Relaxed structures: Y2Sc2InN5

Biaxial strain was applied to Y2Sc2InN5 in the (001) plane. Positive strain is tensile. Indices refer to the conventional cell of the ordered crystal (I4/mmm). The atoms and the rest of the lattice relaxed, so that the only stress is the imposed one.

Y2Sc2InN5 (I4/mmm), -0.5% biaxial strain in the (001) plane, relaxed in PBE (VASP):
{"group": "I4/mmm", "cell": {"a": 3.33, "c": 23.708}, "sites": [["In", "2a", 0, 0, 0], ["N", "2b", 0, 0, 0.5], ["N", "4e", 0, 0, 0.1066], ["N", "4e", 0, 0, 0.2957], ["Sc", "4e", 0, 0, 0.2039], ["Y", "4e", 0, 0, 0.3969]]}

Y2Sc2InN5 (I4/mmm), +0.5% biaxial strain in the (001) plane, relaxed in PBE (VASP):
{"group": "I4/mmm", "cell": {"a": 3.363, "c": 23.562}, "sites": [["In", "2a", 0, 0, 0], ["N", "2b", 0, 0, 0.5], ["N", "4e", 0, 0, 0.1063], ["N", "4e", 0, 0, 0.2957], ["Sc", "4e", 0, 0, 0.2038], ["Y", "4e", 0, 0, 0.3971]]}

Y2Sc2InN5 (I4/mmm), +1% biaxial strain in the (001) plane, relaxed in PBE (VASP):
{"group": "I4/mmm", "cell": {"a": 3.38, "c": 23.491}, "sites": [["In", "2a", 0, 0, 0], ["N", "2b", 0, 0, 0.5], ["N", "4e", 0, 0, 0.1061], ["N", "4e", 0, 0, 0.2957], ["Sc", "4e", 0, 0, 0.2038], ["Y", "4e", 0, 0, 0.3972]]}

Y2Sc2InN5 (I4/mmm), +1% biaxial strain in the (001) plane, other dimensions held, relaxed in PBE (VASP):
{"group": "I4/mmm", "cell": {"a": 3.38, "c": 23.634}, "sites": [["In", "2a", 0, 0, 0], ["N", "2b", 0, 0, 0.5], ["N", "4e", 0, 0, 0.1064], ["N", "4e", 0, 0, 0.2956], ["Sc", "4e", 0, 0, 0.2039], ["Y", "4e", 0, 0, 0.397]]}
